CsKAgBiI6 (F-43m)

This crystal was modelled from Cs2AgBiBr6 (Fm-3m) by replacing 50% of the Cs by K in an ordered pattern, then replacing Br by I.

Method
VASP relaxed the cell in PBEsol, with PBE PAW potentials (K_sv, Ag, I, Cs_sv, Bi_d), a 450 eV cutoff, Gaussian smearing of 0.02 eV. That geometry also served for the hybrid HSE06@PBE (GPAW). A copy was also relaxed with the machine-learned potential PET-OMAD-S.

Computing times, on virtual CPUs of a shared server
Method | k-points | One run
PBEsol (VASP) | 4×4×4 | not given
HSE06@PBE (GPAW) | 2×2×2 | 67 s on 4 CPUs
PET-OMAD-S | n/a | under 1 s on 1 CPU
One run is the wall time to compute the 10-atom cell from scratch, at fixed geometry with those k-points, plus any analysis of its bands, orbitals and charges, which differs between methods.

A machine-learned potential finds that this structure, once disturbed, distorts and gains at least 43 meV per atom. Spin-orbit coupling is left out of the properties listed below, though the crystal holds Bi and I. The formation energy's elemental references include the I2 molecule.

Structure
The crystal is cubic (F-43m). Its primitive cell in POSCAR format:
CsKAgBiI6
1.0
-5.9564 -4.2118 -4.2118
0 -8.4236 0
-5.9564 -4.2118 4.2118
I Ag K Cs Bi
6 1 1 1 1
Direct
0.7445 0.2555 0.2555
0.2555 0.2555 0.7445
0.2555 0.7445 0.7445
0.2555 0.7445 0.2555
0.7445 0.2555 0.7445
0.7445 0.7445 0.2555
0.5 0.5 0.5
0.75 0.75 0.75
0.25 0.25 0.25
0 0 0

Stability
At 0 K, PET-OMAD-S finds it unstable, with imaginary vibration at the zone centre (down to 43i cm⁻¹).

Properties
Property | Method and value
Band gap (eV) | PBEsol gives 0.61, HSE06@PBE gives 1.30
Formation energy (eV/atom) | PBEsol gives −0.988, PET-OMAD-S gives −0.945
Volume per atom (Å³) | PBEsol gives 42.27, PET-OMAD-S gives 42.19
Harmonic-mean electron mass (m_e) | PBEsol gives 0.200

In PBEsol the gap is indirect; the valence edge is mainly I p and Ag d; the conduction edge is mainly Bi p and Ag s.